Relaxed structures: ScRhCoSi2

A uniaxial stress strained ScRhCoSi2 along [100]. Positive strain is tensile. Indices refer to the conventional cell of the ordered crystal (C2). On the tetragonal axes of the simpler crystal in which Co and Rh aren't told apart, [100] is of the type <110>. The atoms and the rest of the lattice relaxed, so that the only stress is the imposed one.

ScRhCoSi2 (C2), relaxed in PBEsol (VASP):
{"group": "C2", "cell": {"a": 5.451, "b": 16.291, "c": 5.535, "beta": 119.47}, "sites": [["Co", "2b", 0, 0.0806, 0.5], ["Co", "2b", 0, 0.4178, 0.5], ["Co", "2b", 0, 0.9181, 0.5], ["Rh", "2b", 0, 0.2514, 0.5], ["Rh", "2b", 0, 0.5806, 0.5], ["Rh", "2b", 0, 0.7516, 0.5], ["Sc", "2a", 0, 0.3354, 0], ["Sc", "2a", 0, 0.6652, 0], ["Sc", "2a", 0, 0.9993, 0], ["Si", "4c", 0.1127, 0.1637, 0.2413], ["Si", "4c", 0.1217, 0.8395, 0.2435], ["Si", "4c", 0.1308, 0.4968, 0.2448]]}

ScRhCoSi2 (C2), -1% uniaxial strain along [100], relaxed in r2SCAN (VASP):
{"group": "C2", "cell": {"a": 5.426, "b": 16.409, "c": 5.551, "beta": 119.26}, "sites": [["Co", "2b", 0, 0.0806, 0.5], ["Co", "2b", 0, 0.4177, 0.5], ["Co", "2b", 0, 0.9181, 0.5], ["Rh", "2b", 0, 0.2513, 0.5], ["Rh", "2b", 0, 0.5806, 0.5], ["Rh", "2b", 0, 0.7517, 0.5], ["Sc", "2a", 0, 0.3359, 0], ["Sc", "2a", 0, 0.6649, 0], ["Sc", "2a", 0, 0.9991, 0], ["Si", "4c", 0.1129, 0.1637, 0.2413], ["Si", "4c", 0.1217, 0.8394, 0.2437], ["Si", "4c", 0.1307, 0.4969, 0.2452]]}

ScRhCoSi2 (C2), -1% uniaxial strain along [100], relaxed in PBEsol (VASP):
{"group": "C2", "cell": {"a": 5.396, "b": 16.309, "c": 5.537, "beta": 119.15}, "sites": [["Co", "2b", 0, 0.0806, 0.5], ["Co", "2b", 0, 0.4178, 0.5], ["Co", "2b", 0, 0.9181, 0.5], ["Rh", "2b", 0, 0.2514, 0.5], ["Rh", "2b", 0, 0.5806, 0.5], ["Rh", "2b", 0, 0.7516, 0.5], ["Sc", "2a", 0, 0.3354, 0], ["Sc", "2a", 0, 0.6652, 0], ["Sc", "2a", 0, 0.9993, 0], ["Si", "4c", 0.1123, 0.1637, 0.2405], ["Si", "4c", 0.1212, 0.8395, 0.2427], ["Si", "4c", 0.1303, 0.4968, 0.244]]}

ScRhCoSi2 (C2), -0.5% uniaxial strain along [100], relaxed in r2SCAN (VASP):
{"group": "C2", "cell": {"a": 5.453, "b": 16.398, "c": 5.551, "beta": 119.42}, "sites": [["Co", "2b", 0, 0.0806, 0.5], ["Co", "2b", 0, 0.4177, 0.5], ["Co", "2b", 0, 0.9181, 0.5], ["Rh", "2b", 0, 0.2513, 0.5], ["Rh", "2b", 0, 0.5806, 0.5], ["Rh", "2b", 0, 0.7517, 0.5], ["Sc", "2a", 0, 0.3359, 0], ["Sc", "2a", 0, 0.6649, 0], ["Sc", "2a", 0, 0.9991, 0], ["Si", "4c", 0.1131, 0.1637, 0.2417], ["Si", "4c", 0.1219, 0.8394, 0.244], ["Si", "4c", 0.1309, 0.4969, 0.2455]]}

ScRhCoSi2 (C2), -0.5% uniaxial strain along [100], relaxed in PBEsol (VASP):
{"group": "C2", "cell": {"a": 5.424, "b": 16.3, "c": 5.536, "beta": 119.31}, "sites": [["Co", "2b", 0, 0.0806, 0.5], ["Co", "2b", 0, 0.4178, 0.5], ["Co", "2b", 0, 0.9181, 0.5], ["Rh", "2b", 0, 0.2514, 0.5], ["Rh", "2b", 0, 0.5806, 0.5], ["Rh", "2b", 0, 0.7516, 0.5], ["Sc", "2a", 0, 0.3354, 0], ["Sc", "2a", 0, 0.6652, 0], ["Sc", "2a", 0, 0.9993, 0], ["Si", "4c", 0.1125, 0.1637, 0.2409], ["Si", "4c", 0.1215, 0.8395, 0.2431], ["Si", "4c", 0.1306, 0.4968, 0.2444]]}

ScRhCoSi2 (C2), +0.5% uniaxial strain along [100], relaxed in r2SCAN (VASP):
{"group": "C2", "cell": {"a": 5.508, "b": 16.378, "c": 5.55, "beta": 119.73}, "sites": [["Co", "2b", 0, 0.0806, 0.5], ["Co", "2b", 0, 0.4177, 0.5], ["Co", "2b", 0, 0.9181, 0.5], ["Rh", "2b", 0, 0.2513, 0.5], ["Rh", "2b", 0, 0.5806, 0.5], ["Rh", "2b", 0, 0.7518, 0.5], ["Sc", "2a", 0, 0.3359, 0], ["Sc", "2a", 0, 0.6648, 0], ["Sc", "2a", 0, 0.9991, 0], ["Si", "4c", 0.1135, 0.1637, 0.2423], ["Si", "4c", 0.1223, 0.8394, 0.2448], ["Si", "4c", 0.1313, 0.4969, 0.2462]]}

ScRhCoSi2 (C2), +0.5% uniaxial strain along [100], relaxed in PBEsol (VASP):
{"group": "C2", "cell": {"a": 5.478, "b": 16.282, "c": 5.534, "beta": 119.63}, "sites": [["Co", "2b", 0, 0.0806, 0.5], ["Co", "2b", 0, 0.4178, 0.5], ["Co", "2b", 0, 0.9181, 0.5], ["Rh", "2b", 0, 0.2514, 0.5], ["Rh", "2b", 0, 0.5806, 0.5], ["Rh", "2b", 0, 0.7516, 0.5], ["Sc", "2a", 0, 0.3354, 0], ["Sc", "2a", 0, 0.6652, 0], ["Sc", "2a", 0, 0.9993, 0], ["Si", "4c", 0.1129, 0.1637, 0.2417], ["Si", "4c", 0.1219, 0.8396, 0.244], ["Si", "4c", 0.1311, 0.4968, 0.2452]]}

ScRhCoSi2 (C2), +1% uniaxial strain along [100], relaxed in r2SCAN (VASP):
{"group": "C2", "cell": {"a": 5.535, "b": 16.368, "c": 5.55, "beta": 119.89}, "sites": [["Co", "2b", 0, 0.0806, 0.5], ["Co", "2b", 0, 0.4177, 0.5], ["Co", "2b", 0, 0.9182, 0.5], ["Rh", "2b", 0, 0.2513, 0.5], ["Rh", "2b", 0, 0.5806, 0.5], ["Rh", "2b", 0, 0.7518, 0.5], ["Sc", "2a", 0, 0.336, 0], ["Sc", "2a", 0, 0.6648, 0], ["Sc", "2a", 0, 0.9991, 0], ["Si", "4c", 0.1137, 0.1637, 0.2427], ["Si", "4c", 0.1225, 0.8395, 0.2452], ["Si", "4c", 0.1316, 0.4969, 0.2466]]}

ScRhCoSi2 (C2), +1% uniaxial strain along [100], relaxed in PBEsol (VASP):
{"group": "C2", "cell": {"a": 5.505, "b": 16.273, "c": 5.533, "beta": 119.79}, "sites": [["Co", "2b", 0, 0.0806, 0.5], ["Co", "2b", 0, 0.4178, 0.5], ["Co", "2b", 0, 0.9181, 0.5], ["Rh", "2b", 0, 0.2514, 0.5], ["Rh", "2b", 0, 0.5806, 0.5], ["Rh", "2b", 0, 0.7516, 0.5], ["Sc", "2a", 0, 0.3355, 0], ["Sc", "2a", 0, 0.6652, 0], ["Sc", "2a", 0, 0.9993, 0], ["Si", "4c", 0.1132, 0.1637, 0.2421], ["Si", "4c", 0.1222, 0.8396, 0.2444], ["Si", "4c", 0.1313, 0.4968, 0.2456]]}

ScRhCoSi2 (C2), +1% uniaxial strain along [100], other dimensions held, relaxed in r2SCAN (VASP):
{"group": "C2", "cell": {"a": 5.535, "b": 16.389, "c": 5.564, "beta": 119.82}, "sites": [["Co", "2b", 0, 0.0806, 0.5], ["Co", "2b", 0, 0.4177, 0.5], ["Co", "2b", 0, 0.9182, 0.5], ["Rh", "2b", 0, 0.2513, 0.5], ["Rh", "2b", 0, 0.5806, 0.5], ["Rh", "2b", 0, 0.7518, 0.5], ["Sc", "2a", 0, 0.336, 0], ["Sc", "2a", 0, 0.6648, 0], ["Sc", "2a", 0, 0.9991, 0], ["Si", "4c", 0.1138, 0.1637, 0.2428], ["Si", "4c", 0.1225, 0.8394, 0.2453], ["Si", "4c", 0.1315, 0.4969, 0.2467]]}

ScRhCoSi2 (C2), +1% uniaxial strain along [100], other dimensions held, relaxed in PBEsol (VASP):
{"group": "C2", "cell": {"a": 5.505, "b": 16.291, "c": 5.548, "beta": 119.71}, "sites": [["Co", "2b", 0, 0.0806, 0.5], ["Co", "2b", 0, 0.4177, 0.5], ["Co", "2b", 0, 0.9181, 0.5], ["Rh", "2b", 0, 0.2513, 0.5], ["Rh", "2b", 0, 0.5806, 0.5], ["Rh", "2b", 0, 0.7517, 0.5], ["Sc", "2a", 0, 0.3354, 0], ["Sc", "2a", 0, 0.6652, 0], ["Sc", "2a", 0, 0.9993, 0], ["Si", "4c", 0.1132, 0.1637, 0.2421], ["Si", "4c", 0.1222, 0.8395, 0.2444], ["Si", "4c", 0.1312, 0.4968, 0.2456]]}
